Crystal record: ScLaO3 (R32)

This crystal was derived from ScInO3 (R32; itself made from In2O3 by substitution) by replacing In by Ga, then replacing Ga by La.

The geometry is from PBEsol (VASP, 520 eV cutoff) under symmetry constraints. Single-point runs followed with the hybrid HSE06 (VASP) and r2SCAN (VASP). Values from the machine-learned potential SevenNet-l3i5 follow a separate relaxation.

Computing times, on virtual CPUs of a shared server
Method | k-points | One run
PBEsol (VASP) | 6×6×6 | 6.8 min on 1 CPU
r2SCAN (VASP) | 6×6×6 | 7 min on 4 CPUs
HSE06 (VASP) | 3×3×3 | 6.2 min on 8 CPUs
SevenNet-l3i5 | n/a | under 1 s on 1 CPU
One run is the wall time to compute the 10-atom cell from scratch, at fixed geometry with those k-points, plus any analysis of its bands, orbitals and charges, which differs between methods.

The HSE06 k-mesh misses a band edge, which was reached by a step of 0.22 eV along the PBEsol bands.

data_ScLaO3
_symmetry_space_group_name_H-M 'R32'
_symmetry_Int_Tables_number 155
_cell_length_a 5.824
_cell_length_b 5.824
_cell_length_c 14.409
_cell_angle_alpha 90
_cell_angle_beta 90
_cell_angle_gamma 120
loop_
_atom_site_label
_atom_site_fract_x
_atom_site_fract_y
_atom_site_fract_z
O1 0 0.7377 0.5
O2 0 0.3273 0
Sc1 0 0 0.3939
La1 0 0 0.1167

La has 6 O at 2.29 to 2.54 Å; Sc has 6 O at 2.14 to 2.16 Å.

Property | Method and value
Band gap (eV) | PBEsol gives 3.71, HSE06 gives 5.37, r2SCAN gives 4.30
Formation energy (eV/atom) | PBEsol gives −3.473, SevenNet-l3i5 gives −3.392
Volume per atom (Å³) | PBEsol gives 14.11, SevenNet-l3i5 gives 14.65
Bulk modulus (GPa) | SevenNet-l3i5 gives 129
Harmonic-mean electron mass (m_e) | PBEsol gives 0.904
Harmonic-mean hole mass (m_e) | PBEsol gives 1.43

In PBEsol the gap is indirect; the valence edge is mainly O p; the conduction edge is mainly Sc d and La d.

A sample of this composition has been made, with a cell that fits Pnma (Nomura (n.d.)).

At 0 K, SevenNet-l3i5 finds no imaginary vibration in a supercell of 80 atoms.